Relaxed structures: NbWCN

Biaxial strain was applied to NbWCN in the (010) plane. Positive strain is tensile. Indices refer to the conventional cell of the ordered crystal (Pmm2). The atoms and the rest of the lattice relaxed, so that the only stress is the imposed one.

NbWCN (Pmm2), relaxed in PBEsol (our DFT code):
{"group": "Pmm2", "cell": {"a": 2.839, "b": 2.92, "c": 5.076}, "sites": [["C", "1a", 0, 0, 0.8213], ["N", "1b", 0, 0.5, 0.3416], ["Nb", "1d", 0.5, 0.5, 0.9998], ["W", "1c", 0.5, 0, 0.504]]}

NbWCN (Pmm2), relaxed in rev-vdW-DF2 (CP2K):
{"group": "Pmm2", "cell": {"a": 2.86, "b": 2.939, "c": 5.118}, "sites": [["C", "1a", 0, 0, 0.8194], ["N", "1b", 0, 0.5, 0.3434], ["Nb", "1d", 0.5, 0.5, 0.9994], ["W", "1c", 0.5, 0, 0.5044]]}

NbWCN (Pmm2), -1.5% biaxial strain in the (010) plane, relaxed in PBEsol (our DFT code):
{"group": "Pmm2", "cell": {"a": 2.796, "b": 2.946, "c": 5.0}, "sites": [["C", "1a", 0, 0, 0.8228], ["N", "1b", 0, 0.5, 0.3418], ["Nb", "1d", 0.5, 0.5, 0.9993], ["W", "1c", 0.5, 0, 0.5027]]}

NbWCN (Pmm2), -1.5% biaxial strain in the (010) plane, relaxed in r2SCAN (our DFT code):
{"group": "Pmm2", "cell": {"a": 2.81, "b": 2.964, "c": 5.028}, "sites": [["C", "1a", 0, 0, 0.8222], ["N", "1b", 0, 0.5, 0.342], ["Nb", "1d", 0.5, 0.5, 0.9991], ["W", "1c", 0.5, 0, 0.5033]]}

NbWCN (Pmm2), -1.5% biaxial strain in the (010) plane, relaxed in rev-vdW-DF2 (CP2K):
{"group": "Pmm2", "cell": {"a": 2.818, "b": 2.965, "c": 5.041}, "sites": [["C", "1a", 0, 0, 0.8209], ["N", "1b", 0, 0.5, 0.3436], ["Nb", "1d", 0.5, 0.5, 0.999], ["W", "1c", 0.5, 0, 0.5032]]}

NbWCN (Pmm2), -3% biaxial strain in the (010) plane, relaxed in PBEsol (our DFT code):
{"group": "Pmm2", "cell": {"a": 2.754, "b": 2.979, "c": 4.924}, "sites": [["C", "1a", 0, 0, 0.8248], ["N", "1b", 0, 0.5, 0.3424], ["Nb", "1d", 0.5, 0.5, 0.9984], ["W", "1c", 0.5, 0, 0.5011]]}

NbWCN (Pmm2), -3% biaxial strain in the (010) plane, relaxed in r2SCAN (our DFT code):
{"group": "Pmm2", "cell": {"a": 2.767, "b": 2.995, "c": 4.952}, "sites": [["C", "1a", 0, 0, 0.8239], ["N", "1b", 0, 0.5, 0.3425], ["Nb", "1d", 0.5, 0.5, 0.9984], ["W", "1c", 0.5, 0, 0.5019]]}

NbWCN (Pmm2), -3% biaxial strain in the (010) plane, relaxed in rev-vdW-DF2 (CP2K):
{"group": "Pmm2", "cell": {"a": 2.775, "b": 2.997, "c": 4.964}, "sites": [["C", "1a", 0, 0, 0.8228], ["N", "1b", 0, 0.5, 0.3442], ["Nb", "1d", 0.5, 0.5, 0.9982], ["W", "1c", 0.5, 0, 0.5016]]}

NbWCN (Pmm2), -4.5% biaxial strain in the (010) plane, relaxed in PBEsol (our DFT code):
{"group": "Pmm2", "cell": {"a": 2.711, "b": 3.019, "c": 4.848}, "sites": [["C", "1a", 0, 0, 0.8266], ["N", "1b", 0, 0.5, 0.3439], ["Nb", "1d", 0.5, 0.5, 0.9972], ["W", "1c", 0.5, 0, 0.499]]}

NbWCN (Pmm2), -4.5% biaxial strain in the (010) plane, relaxed in r2SCAN (our DFT code):
{"group": "Pmm2", "cell": {"a": 2.724, "b": 3.033, "c": 4.875}, "sites": [["C", "1a", 0, 0, 0.8256], ["N", "1b", 0, 0.5, 0.3439], ["Nb", "1d", 0.5, 0.5, 0.9973], ["W", "1c", 0.5, 0, 0.4999]]}

NbWCN (Pmm2), -4.5% biaxial strain in the (010) plane, relaxed in rev-vdW-DF2 (CP2K):
{"group": "Pmm2", "cell": {"a": 2.732, "b": 3.036, "c": 4.888}, "sites": [["C", "1a", 0, 0, 0.8245], ["N", "1b", 0, 0.5, 0.3457], ["Nb", "1d", 0.5, 0.5, 0.997], ["W", "1c", 0.5, 0, 0.4994]]}

NbWCN (Pmm2), -4.5% biaxial strain in the (010) plane, other dimensions held, relaxed in PBEsol (our DFT code):
{"group": "Pmm2", "cell": {"a": 2.711, "b": 2.92, "c": 4.848}, "sites": [["C", "1a", 0, 0, 0.8254], ["N", "1b", 0, 0.5, 0.3424], ["Nb", "1d", 0.5, 0.5, 0.9985], ["W", "1c", 0.5, 0, 0.5003]]}

NbWCN (Pmm2), -4.5% biaxial strain in the (010) plane, other dimensions held, relaxed in r2SCAN (our DFT code):
{"group": "Pmm2", "cell": {"a": 2.724, "b": 2.937, "c": 4.875}, "sites": [["C", "1a", 0, 0, 0.8247], ["N", "1b", 0, 0.5, 0.3425], ["Nb", "1d", 0.5, 0.5, 0.9984], ["W", "1c", 0.5, 0, 0.501]]}

NbWCN (Pmm2), -4.5% biaxial strain in the (010) plane, other dimensions held, relaxed in rev-vdW-DF2 (CP2K):
{"group": "Pmm2", "cell": {"a": 2.732, "b": 2.939, "c": 4.888}, "sites": [["C", "1a", 0, 0, 0.8234], ["N", "1b", 0, 0.5, 0.3443], ["Nb", "1d", 0.5, 0.5, 0.9983], ["W", "1c", 0.5, 0, 0.5007]]}
